Computed properties of MgHgZn2Se4 (P-4m2)

This crystal was modelled from CdHgZn2Te4 (P-4m2; itself made from HgZnTe2 by substitution) by replacing Cd by Mg, then replacing Te by Se.

We optimised the atoms and lattice with plane-wave HSE06 in our DFT code, keeping the symmetry. For comparison we relaxed it with r2SCAN (our DFT code) and the machine-learned potential PET-OMAD-S+D3(BJ).

Computing times, on virtual CPUs of a shared AMD EPYC server
Method | k-points | One run
HSE06 (our DFT code) | 7×7×3 | 63 s on 4 CPUs
r2SCAN (our DFT code) | 7×7×3 | 68 s on 1 CPU
GLLB-SC (GPAW) | 7×7×3 | not given
TASK (GPAW) | 7×7×3 | not given
HISS (our DFT code) | 4×4×2 | 1.9 min on 1 CPU
PET-OMAD-S+D3(BJ) | n/a | under 1 s on 1 CPU
One run is the wall time to compute the 8-atom cell from scratch, at fixed geometry with those k-points, plus any analysis of its bands, orbitals and charges, which differs between methods. Semilocal runs correct the energies, forces and stresses of HISS (our DFT code) for a coarse k-mesh, and a single run's time leaves them out.

Spin-orbit coupling is left out of the properties listed below, though the crystal holds Hg.

{"space_group": "P-4m2 (No. 115)", "abc_angstrom": [4.149, 4.149, 11.825], "angles": [90, 90, 90], "sites": [["Zn", "2f", 0.5, 0.5, 0.2552], ["Mg", "1d", 0, 0, 0.5], ["Se", "2g", 0, 0.5, 0.1399], ["Se", "2g", 0.5, 0, 0.3719], ["Hg", "1a", 0, 0, 0]]}

Mg has 4 Se at 2.57 Å; Zn has 4 Se at 2.48 to 2.49 Å; Hg has 4 Se at 2.65 Å.

At 0 K, HSE06 finds no imaginary vibration at the zone centre.

Band gap (eV): HSE06 gives 1.66, r2SCAN gives 1.19
Formation energy (eV/atom): HSE06 gives −0.854, r2SCAN gives −0.836, PET-OMAD-S+D3(BJ) gives −0.612
Volume per atom (Å³): HSE06 gives 25.45, r2SCAN gives 25.20, PET-OMAD-S+D3(BJ) gives 24.00
Bulk modulus (GPa): PET-OMAD-S+D3(BJ) gives 59
Harmonic-mean electron mass (m_e): r2SCAN gives 0.119
Harmonic-mean hole mass (m_e): r2SCAN gives 0.30

In HSE06 the gap is direct. All-electron LDA in the program Elk disagrees on the band gap, giving 0.50 eV. PBEsol in our DFT code disagrees on the band gap, giving 0.68 eV.